Relaxed structures: TiAg

In TiAg, every Ag atom was replaced by Li, Mg or Pd. Each began in the structure of TiAg, and the atoms and the lattice relaxed within its symmetry.

TiAg (P4/nmm), relaxed in optB88-vdW (VASP):
{"group": "P4/nmm", "origin": 2, "cell": {"a": 2.909, "c": 8.146}, "sites": [["Ag", "2c", 0.25, 0.25, 0.3709], ["Ti", "2c", 0.25, 0.25, 0.8851]]}

TiAg (P4/nmm), relaxed in GAM (VASP):
{"group": "P4/nmm", "origin": 2, "cell": {"a": 2.935, "c": 8.429}, "sites": [["Ag", "2c", 0.25, 0.25, 0.3711], ["Ti", "2c", 0.25, 0.25, 0.8876]]}

TiLi (P4/nmm), relaxed in r2SCAN (our DFT code):
{"group": "P4/nmm", "origin": 2, "cell": {"a": 2.811, "c": 9.538}, "sites": [["Li", "2c", 0.25, 0.25, 0.3657], ["Ti", "2c", 0.25, 0.25, 0.9008]]}

TiLi (P4/nmm), relaxed in PBEsol (our DFT code):
{"group": "P4/nmm", "origin": 2, "cell": {"a": 2.789, "c": 9.302}, "sites": [["Li", "2c", 0.25, 0.25, 0.3667], ["Ti", "2c", 0.25, 0.25, 0.8991]]}

TiLi (P4/nmm), relaxed in optB88-vdW (VASP):
{"group": "P4/nmm", "origin": 2, "cell": {"a": 2.809, "c": 9.276}, "sites": [["Li", "2c", 0.25, 0.25, 0.3677], ["Ti", "2c", 0.25, 0.25, 0.8983]]}

TiMg (P4/nmm), relaxed in optB88-vdW (VASP):
{"group": "P4/nmm", "origin": 2, "cell": {"a": 2.876, "c": 9.322}, "sites": [["Mg", "2c", 0.25, 0.25, 0.3653], ["Ti", "2c", 0.25, 0.25, 0.8962]]}

TiMg (P4/nmm), relaxed in GAM (VASP):
{"group": "P4/nmm", "origin": 2, "cell": {"a": 2.883, "c": 9.297}, "sites": [["Mg", "2c", 0.25, 0.25, 0.3657], ["Ti", "2c", 0.25, 0.25, 0.8932]]}

TiMg (P4/nmm), relaxed in revTPSS (VASP):
{"group": "P4/nmm", "origin": 2, "cell": {"a": 2.871, "c": 9.312}, "sites": [["Mg", "2c", 0.25, 0.25, 0.365], ["Ti", "2c", 0.25, 0.25, 0.8955]]}

TiPd (P4/nmm), relaxed in optB88-vdW (VASP):
{"group": "P4/nmm", "origin": 2, "cell": {"a": 3.242, "c": 6.029}, "sites": [["Pd", "2c", 0.25, 0.25, 0.3555], ["Ti", "2c", 0.25, 0.25, 0.855]]}

TiPd (P4/nmm), relaxed in GAM (VASP) (doubtful: it relaxed to a cell whose proportions differ from the given one's by over 8%):
{"group": "P4/nmm", "origin": 2, "cell": {"a": 3.165, "c": 6.503}, "sites": [["Pd", "2c", 0.25, 0.25, 0.3608], ["Ti", "2c", 0.25, 0.25, 0.8658]]}

TiPd (P4/nmm), relaxed in revTPSS (VASP):
{"group": "P4/nmm", "origin": 2, "cell": {"a": 3.213, "c": 5.977}, "sites": [["Pd", "2c", 0.25, 0.25, 0.3607], ["Ti", "2c", 0.25, 0.25, 0.854]]}

TiPd (P4/nmm), held on the lattice of TiAg, relaxed in r2SCAN (our DFT code):
{"group": "P4/nmm", "origin": 2, "cell": {"a": 2.899, "c": 8.156}, "sites": [["Pd", "2c", 0.25, 0.25, 0.3534], ["Ti", "2c", 0.25, 0.25, 0.87]]}

TiPd (P4/nmm), held on the lattice of TiAg, relaxed in PBEsol (our DFT code):
{"group": "P4/nmm", "origin": 2, "cell": {"a": 2.876, "c": 8.035}, "sites": [["Pd", "2c", 0.25, 0.25, 0.3593], ["Ti", "2c", 0.25, 0.25, 0.8692]]}

TiPd (P4/nmm), held on the lattice of TiAg, relaxed in optB88-vdW (VASP):
{"group": "P4/nmm", "origin": 2, "cell": {"a": 2.91, "c": 8.146}, "sites": [["Pd", "2c", 0.25, 0.25, 0.353], ["Ti", "2c", 0.25, 0.25, 0.8722]]}

TiPd (P4/nmm), held on the lattice of TiAg, relaxed in GAM (VASP):
{"group": "P4/nmm", "origin": 2, "cell": {"a": 2.935, "c": 8.429}, "sites": [["Pd", "2c", 0.25, 0.25, 0.3592], ["Ti", "2c", 0.25, 0.25, 0.8776]]}

TiPd (P4/nmm), held on the lattice of TiAg, relaxed in revTPSS (VASP):
{"group": "P4/nmm", "origin": 2, "cell": {"a": 2.888, "c": 8.026}, "sites": [["Pd", "2c", 0.25, 0.25, 0.3625], ["Ti", "2c", 0.25, 0.25, 0.8682]]}
